Relaxed structures: AgNCO

In AgNCO, every Ag atom was replaced by Li, Na, Cu or Au. Each began in the structure of AgNCO, and the atoms and the lattice relaxed within its symmetry.

AgNCO (R-3), relaxed in r2SCAN+D3(BJ) (VASP):
{"group": "R-3", "cell": {"a": 15.319, "c": 5.652}, "sites": [["Ag", "18f", 0.0602, 0.857, 0.0037], ["C", "18f", 0.0489, 0.2123, 0.2709], ["N", "18f", 0.0542, 0.2446, 0.4628], ["O", "18f", 0.0542, 0.4478, 0.3313]]}

AgNCO (R-3), relaxed in rev-vdW-DF2 (VASP):
{"group": "R-3", "cell": {"a": 15.504, "c": 5.705}, "sites": [["Ag", "18f", 0.0557, 0.8545, 0.0104], ["C", "18f", 0.0507, 0.2136, 0.2637], ["N", "18f", 0.0545, 0.2456, 0.4543], ["O", "18f", 0.0532, 0.4456, 0.3204]]}

LiNCO (R-3), relaxed in r2SCAN+D3(BJ) (VASP):
{"group": "R-3", "cell": {"a": 14.107, "c": 5.28}, "sites": [["C", "18f", 0.0472, 0.2105, 0.2991], ["Li", "18f", 0.0721, 0.8302, 0.9951], ["N", "18f", 0.0502, 0.233, 0.5135], ["O", "18f", 0.0577, 0.261, 0.7442]]}

LiNCO (R-3), relaxed in rev-vdW-DF2 (VASP):
{"group": "R-3", "cell": {"a": 14.288, "c": 5.318}, "sites": [["C", "18f", 0.0477, 0.2094, 0.2964], ["Li", "18f", 0.0711, 0.83, 0.9955], ["N", "18f", 0.051, 0.233, 0.5097], ["O", "18f", 0.0587, 0.2623, 0.7386]]}

NaNCO (R-3), relaxed in r2SCAN+D3(BJ) (VASP):
{"group": "R-3", "cell": {"a": 15.848, "c": 5.672}, "sites": [["C", "18f", 0.0501, 0.2179, 0.3218], ["N", "18f", 0.0535, 0.2335, 0.5251], ["Na", "18f", 0.0721, 0.8274, 0.0011], ["O", "18f", 0.0595, 0.2531, 0.7435]]}

NaNCO (R-3), relaxed in rev-vdW-DF2 (VASP):
{"group": "R-3", "cell": {"a": 16.137, "c": 5.699}, "sites": [["C", "18f", 0.0511, 0.2158, 0.3204], ["N", "18f", 0.0545, 0.2335, 0.5225], ["Na", "18f", 0.0706, 0.8278, 0.9996], ["O", "18f", 0.0605, 0.2552, 0.7393]]}

CuNCO (R-3), relaxed in rev-vdW-DF2 (VASP):
{"group": "R-3", "cell": {"a": 13.922, "c": 5.501}, "sites": [["C", "18f", 0.054, 0.2047, 0.2507], ["Cu", "18f", 0.0266, 0.839, 0.0508], ["N", "18f", 0.0536, 0.239, 0.448], ["O", "18f", 0.0536, 0.4438, 0.32]]}

AuNCO (R-3), relaxed in rev-vdW-DF2 (VASP):
{"group": "R-3", "cell": {"a": 16.437, "c": 5.601}, "sites": [["Au", "18f", 0.0621, 0.871, 0.0064], ["C", "18f", 0.0431, 0.2138, 0.2309], ["N", "18f", 0.0458, 0.2485, 0.4204], ["O", "18f", 0.048, 0.2835, 0.6139]]}

AuNCO (R-3), held on the lattice of AgNCO, relaxed in r2SCAN+D3(BJ) (VASP):
{"group": "R-3", "cell": {"a": 15.323, "c": 5.65}, "sites": [["Au", "18f", 0.0685, 0.8687, 0.0025], ["C", "18f", 0.0406, 0.2158, 0.2461], ["N", "18f", 0.043, 0.2464, 0.4397], ["O", "18f", 0.0457, 0.2801, 0.6374]]}

AuNCO (R-3), held on the lattice of AgNCO, relaxed in rev-vdW-DF2 (VASP):
{"group": "R-3", "cell": {"a": 15.503, "c": 5.705}, "sites": [["Au", "18f", 0.0701, 0.8704, 0.0023], ["C", "18f", 0.0385, 0.2151, 0.2416], ["N", "18f", 0.0409, 0.2457, 0.4344], ["O", "18f", 0.0437, 0.2791, 0.6305]]}
